Relaxed structures: PbTiO3

In PbTiO3, one O atom in 24 (site 2 of 3) was replaced by P or S. All runs used one cell of 40 atoms, in which the atoms and the lattice relaxed.

P substituting for O (site 2 of 3) in PbTiO3 (C2/c), 1 in 24, spin-polarized, relaxed in PBEsol:
40
Lattice="3.9282 -5.1281 5.8746 4.0658 5.1722 5.8229 -7.3452 -5.2752 5.7705" pbc="T T T"
O -1.605 -1.338 1.975
O 0.194 -2.84 3.839
Ti 1.742 1 4.432
Pb -1.225 -1.179 4.451
O 2.874 -3.444 4.937
O -2.769 -2.813 4.864
O 2.963 2.204 4.928
O 1.842 -0.441 5.623
O 0.574 -4.995 5.943
O -0.594 -1.634 6.764
Ti -4.734 -6.163 7.165
Pb -2.029 -3.414 7.165
Ti 1.024 -0.982 7.199
Pb 3.657 1.892 7.311
Ti 0.659 -6.117 7.376
Pb 3.618 -3.872 7.351
O -3.595 -1.885 7.761
O 2.012 -2.309 7.912
O -5.078 -5.067 8.603
O 0.955 0.102 8.726
O -0.181 -5.441 8.843
O 5.51 -0.097 8.878
O -1.494 -2.998 9.53
O 4.089 -3.442 9.675
Pb -2.97 -1.407 10.114
Ti 0.186 1.08 10.097
Pb -3.075 -6.963 10.224
Ti -0.435 -4.243 10.239
Pb 2.509 -1.861 10.199
Ti 5.352 1.072 10.292
O 1.112 -3.546 10.792
O 0.008 -0.034 11.558
O -1.124 -5.078 11.728
O -2.13 -1.866 12.409
O -2.373 -7.45 12.528
P 4.054 -3.157 12.482
Ti -1.218 -6.257 13.15
Pb 1.606 -4.064 13.228
O 0.558 -2.109 13.624
O 2.506 -3.465 15.446

P substituting for O (site 2 of 3) in PbTiO3 (C2/c), 1 in 24, spin-polarized, relaxed in r2SCAN:
40
Lattice="4.0253 -5.2362 5.9241 4.1497 5.2205 5.83 -7.3409 -5.3699 5.7092" pbc="T T T"
O -1.497 -1.526 1.965
O 0.218 -2.994 3.838
Pb -1.219 -1.376 4.462
Ti 1.641 1.034 4.479
O -2.719 -3.052 4.804
O 2.976 -3.286 4.895
O 3.019 2.082 4.905
O -4.325 -5.243 5.735
O 1.636 -0.408 5.701
O 0.935 -5.052 5.982
O -0.568 -1.964 6.728
Ti -4.797 -6.322 7.167
Pb -2.022 -3.669 7.159
Ti 0.966 -1.171 7.23
Pb 3.795 -3.873 7.337
Pb 3.806 1.753 7.347
Ti 0.932 -6.19 7.402
O -3.528 -2.084 7.725
O 2.131 -2.363 7.931
O -5.261 -5.302 8.62
O 0.698 -0.026 8.668
O 0.177 -5.469 8.891
O 5.855 -0.082 8.905
O -1.445 -3.208 9.504
O 4.229 -3.378 9.577
O -1.492 -8.605 9.657
Pb 2.678 -1.838 10.139
Pb -2.904 -1.624 10.08
Ti 0.139 1.044 10.089
Pb -2.972 -6.92 10.206
Ti -0.221 -4.284 10.253
Ti 5.62 1.106 10.298
O 1.23 -3.417 10.82
O -0.776 -5.256 11.716
O -1.961 -2.174 12.38
O -2.27 -7.485 12.526
P 4.154 -3.057 12.463
Ti -0.975 -6.425 13.133
Pb 1.75 -4.009 13.278
O 0.75 -2.042 13.612

S substituting for O (site 2 of 3) in PbTiO3 (C2/c), 1 in 24, relaxed in PBEsol:
40
Lattice="3.9266 -5.192 5.8778 3.9911 5.1942 5.8359 -7.3059 -5.2622 5.8183" pbc="T T T"
O -1.59 -1.237 2.022
O 0.149 -2.831 3.842
Ti 1.723 0.946 4.367
Pb -1.286 -1.239 4.535
O 2.86 -3.371 4.848
O -2.766 -2.955 4.89
O 2.889 2.179 4.94
O 1.565 -0.317 5.717
O 0.645 -4.921 5.983
O -0.658 -1.787 6.813
Ti -4.701 -6.273 7.222
Pb 3.647 -3.928 7.232
Pb -2.154 -3.451 7.285
Ti 0.952 -1.131 7.265
Ti 0.679 -6.036 7.427
Pb 3.442 1.928 7.369
O 2.043 -2.425 7.847
O -3.61 -1.8 7.866
O -4.925 -5.181 8.691
O 0.826 -0.049 8.759
O -0.153 -5.369 8.906
O 5.407 -0.074 8.881
O 4.123 -3.585 9.535
O -1.511 -2.974 9.621
Ti 0.109 0.974 10.13
Pb -2.932 -7.003 10.188
Pb 2.698 -1.903 10.151
Pb -2.995 -1.412 10.234
Ti -0.38 -4.174 10.308
Ti 5.271 1.12 10.285
O 1.171 -3.461 10.814
O -0.123 -0.106 11.607
O -0.975 -5.04 11.824
O -2.345 -7.407 12.544
O -2.191 -1.938 12.527
S 3.941 -2.872 12.561
Ti -1.22 -6.22 13.222
Pb 1.643 -4.089 13.228
O 0.535 -2.207 13.656
O 2.436 -3.581 15.499

S substituting for O (site 2 of 3) in PbTiO3 (C2/c), 1 in 24, relaxed in r2SCAN:
40
Lattice="4.0028 -5.2222 5.9004 4.0933 5.2366 5.8525 -7.3677 -5.3204 5.7627" pbc="T T T"
O -1.501 -1.466 1.99
O 0.18 -2.967 3.847
Ti 1.63 0.995 4.398
Pb -1.281 -1.391 4.519
O -2.755 -3.111 4.841
O 2.955 -3.181 4.856
O 2.947 2.085 4.953
O 1.363 -0.278 5.729
O 0.991 -4.98 5.969
O -0.65 -2.012 6.777
Ti -4.836 -6.346 7.204
Pb 3.724 -3.808 7.252
Pb -2.124 -3.659 7.251
Ti 0.864 -1.173 7.27
Ti 0.907 -6.11 7.401
Pb 3.634 1.786 7.394
O -3.597 -2.041 7.817
O 2.11 -2.319 7.862
O -5.199 -5.295 8.677
O 0.565 -0.089 8.737
O 0.179 -5.344 8.882
O 5.831 0.005 8.875
O 4.202 -3.409 9.537
O -1.506 -3.167 9.591
O -1.554 -8.624 9.677
Ti 0.048 1.009 10.14
Pb -2.926 -6.87 10.182
Pb 2.754 -1.775 10.162
Pb -2.976 -1.597 10.182
Ti -0.21 -4.198 10.283
Ti 5.567 1.178 10.285
O 1.227 -3.306 10.837
O -0.289 -0.042 11.623
O -0.69 -5.199 11.757
O -2.336 -7.359 12.544
O -2.087 -2.154 12.48
S 3.985 -2.774 12.551
Ti -1.031 -6.327 13.176
Pb 1.719 -3.973 13.293
O 0.643 -2.074 13.655
